Relaxed structures: BaPt2S3

One point defect at a time was put into BaPt2S3: Ba vacancy; Pt vacancy; Li interstitial. The perfect cell has 24 atoms. Its lattice was held, and the atoms relaxed.

BaPt2S3 (P41212), relaxed in PBE (VASP):
{"group": "P4_12_12", "cell": {"a": 6.876, "c": 12.425}, "sites": [["Ba", "4a", 0.1797, 0.8203, 0.75], ["Pt", "8b", 0.0044, 0.7503, 0.3748], ["S", "4a", 0.2457, 0.2457, 0], ["S", "8b", 0.1646, 0.7461, 0.005]]}

A neutral Ba vacancy in BaPt2S3 (P41212), 24-atom cell, spin-polarized, relaxed in PBE (VASP):
23
Lattice="6.8757 0 0 0 6.8757 0 0 0 12.4249" pbc="T T T"
S 1.662 1.662 0
S 0.975 5.111 0.232
Pt 1.691 3.395 1.573
Pt 1.699 6.82 1.581
Ba 5.644 1.405 2.865
S 2.356 1.679 3.002
S 1.759 5.106 3.137
S 5.195 4.72 3.185
Pt 0.038 5.164 4.682
Pt 3.482 5.16 4.685
S 5.648 1.754 6.215
Ba 2.172 2.172 6.212
S 5.2 5.2 6.212
S 1.754 5.648 6.21
Pt 5.164 0.038 7.743
Pt 5.16 3.482 7.74
S 4.72 5.195 9.24
S 5.106 1.759 9.288
S 1.679 2.356 9.423
Ba 1.405 5.644 9.56
Pt 6.82 1.699 10.844
Pt 3.395 1.691 10.852
S 5.111 0.975 12.193

A neutral Pt vacancy in BaPt2S3 (P41212), 24-atom cell, spin-polarized, relaxed in PBE (VASP):
23
Lattice="6.8757 0 0 0 6.8757 0 0 0 12.4249" pbc="T T T"
Ba 4.581 4.691 0.02
S 1.069 5.105 0.103
Pt 1.717 3.383 1.557
Pt 1.719 6.822 1.552
S 2.367 1.666 3.006
Ba 5.721 1.247 3.12
S 1.788 5.106 3.125
S 5.21 4.68 3.196
Pt 0.06 5.136 4.687
Pt 3.517 5.174 4.699
S 5.899 2.075 6.093
Ba 2.316 2.2 6.203
S 1.775 5.657 6.191
S 5.237 5.348 6.267
Pt 5.182 3.489 7.764
S 5.082 1.634 9.261
Ba 1.025 5.553 9.318
S 1.652 2.205 9.352
S 4.523 4.994 9.382
Pt 3.376 1.724 10.85
Pt 6.792 1.708 10.838
S 5.092 1.208 12.339
S 1.649 1.671 12.408

A neutral Li interstitial in BaPt2S3 (P41212), 24-atom cell, relaxed in PBE (VASP):
25
Lattice="6.8757 0 0 0 6.8757 0 0 0 12.4249" pbc="T T T"
S 1.744 1.678 0.018
S 1.333 5.118 0.053
Pt 1.756 3.393 1.576
Pt 1.795 6.825 1.57
Ba 5.833 0.86 2.911
S 1.742 5.114 3.129
S 2.201 1.693 3.154
S 5.179 4.499 3.188
Li 3.908 2.842 4.317
Pt 0.015 5.151 4.698
Pt 3.445 5.235 4.692
S 5.077 1.779 6.121
S 5.16 5.244 6.236
S 1.719 5.808 6.179
Ba 1.378 2.241 6.353
Pt 5.142 0.077 7.768
Pt 5.151 3.511 7.752
S 5.17 1.794 9.311
S 5.149 5.221 9.335
S 1.731 2.443 9.44
Ba 1.582 5.755 9.401
Pt 0.013 1.728 10.88
Pt 3.45 1.73 10.87
S 5.164 0.993 12.306
Ba 4.912 4.47 12.388
